Relaxed structures: CoAs

Films of CoAs with (001) faces were cut to different thicknesses. Each has the bulk's composition, and bare surfaces. The in-plane lattice was held at the bulk's, and all atoms relaxed.

CoAs (Pnma), spin-polarized, relaxed in PBE (Quantum ESPRESSO):
{"group": "Pnma", "cell": {"a": 5.277, "b": 3.503, "c": 5.868}, "sites": [["As", "4c", 0.2009, 0.25, 0.4116], ["Co", "4c", 0.0005, 0.25, 0.7999]]}

The (001) surface of CoAs (Pnma), 5.9 Å film, spin-polarized, relaxed in PBE (Quantum ESPRESSO):
8
Lattice="5.277 0 0 0 3.5026 0 0 0 17.8257" pbc="T T F"
As 3.958 2.627 6.546
Co 2.749 0.876 7.727
Co 5.167 0.876 7.727
As 1.319 2.627 8.088
As 3.958 0.876 9.737
Co 0.11 2.627 10.098
Co 2.528 2.627 10.099
As 1.319 0.876 11.279

The (001) surface of CoAs (Pnma), 8.8 Å film, spin-polarized, relaxed in PBE (Quantum ESPRESSO):
12
Lattice="5.277 0 0 0 3.5026 0 0 0 20.7561" pbc="T T F"
As 4.227 2.627 6.464
Co 2.726 0.876 7.39
Co 5.227 0.876 7.738
As 1.483 2.627 8.247
As 3.718 0.876 9.474
Co 0.03 2.627 10.083
Co 2.669 2.627 10.673
As 1.08 0.876 11.282
As 4.121 2.627 12.509
Co 2.589 0.876 13.018
Co 0.088 0.876 13.367
As 1.589 2.627 14.292

The (001) surface of CoAs (Pnma), 11.7 Å film, spin-polarized, relaxed in PBE (Quantum ESPRESSO):
16
Lattice="5.277 0 0 0 3.5026 0 0 0 23.6865" pbc="T T F"
As 4.196 2.627 6.468
Co 2.695 0.876 7.375
Co 5.201 0.876 7.762
As 1.454 2.627 8.236
As 3.669 0.876 9.461
Co 5.275 2.627 10.093
Co 2.643 2.627 10.69
As 1.064 0.876 11.304
As 4.213 2.627 12.382
Co 2.634 0.876 12.996
Co 0.002 0.876 13.594
As 1.608 2.627 14.226
As 3.824 0.876 15.451
Co 0.076 2.627 15.925
Co 2.582 2.627 16.311
As 1.081 0.876 17.218
